Crystal record: PbB2SnO6 (R-3)

PbB2SnO6 was built from PbB2GeO6 (R-3; itself made from GaBO3 by substitution) by replacing Ge by Sn.

How was it computed?
Quantum ESPRESSO relaxed the cell in PBEsol, with GBRV 1.5 ultrasoft PBEsol pseudopotentials, cutoffs of 60 Ry for the orbitals and 480 Ry for the density, and Gaussian smearing of 0.02 eV. That geometry also served for the hybrid HSE06@PBE (GPAW) and r2SCAN (VASP). A copy was also relaxed with the machine-learned potential SevenNet-0.

Computing times, on virtual CPUs of a shared server
Method | k-points | One run
PBEsol (Quantum ESPRESSO) | 6×6×6 | 3.2 min on 2 CPUs
r2SCAN (VASP) | 6×6×6 | not given
HSE06@PBE (GPAW) | 4×4×4 | not given
SevenNet-0 | n/a | 1.1 s on 1 CPU
One run is the wall time to compute the 10-atom cell from scratch, at fixed geometry with those k-points, plus any analysis of its bands, orbitals and charges, which differs between methods.

Spin-orbit coupling is left out of the properties listed below, though the crystal holds Pb. In PBEsol, the valence edge lies off the points of symmetry and was only roughly located, which at times puts the hole mass 10% or more off.

Where are the atoms?
data_PbB2SnO6
_symmetry_space_group_name_H-M 'R-3'
_symmetry_Int_Tables_number 148
_cell_length_a 4.979
_cell_length_b 4.979
_cell_length_c 16.888
_cell_angle_alpha 90
_cell_angle_beta 90
_cell_angle_gamma 120
loop_
_atom_site_label
_atom_site_fract_x
_atom_site_fract_y
_atom_site_fract_z
B1 0 0 0.2348
O1 0.4152 0.0362 0.0953
Sn1 0 0 0.5
Pb1 0 0 0

Sn has 6 O at 2.06 Å; B has 3 O at 1.38 Å; Pb has 6 O at 2.55 Å.

What is known of its stability?
At 0 K, SevenNet-0 finds no imaginary vibration in a supercell of 80 atoms.

What does the calculation predict?
Property | Method and value
Band gap (eV) | PBEsol gives 3.25, HSE06@PBE gives 4.75, r2SCAN gives 3.94
Formation energy (eV/atom) | PBEsol gives −2.038, SevenNet-0 gives −2.027
Volume per atom (Å³) | PBEsol gives 12.09, SevenNet-0 gives 12.48
Bulk modulus (GPa) | SevenNet-0 gives 100
Harmonic-mean electron mass (m_e) | PBEsol gives 0.507
Harmonic-mean hole mass (m_e) | PBEsol gives 1.83

In PBEsol the gap is indirect; the valence edge is mainly O p.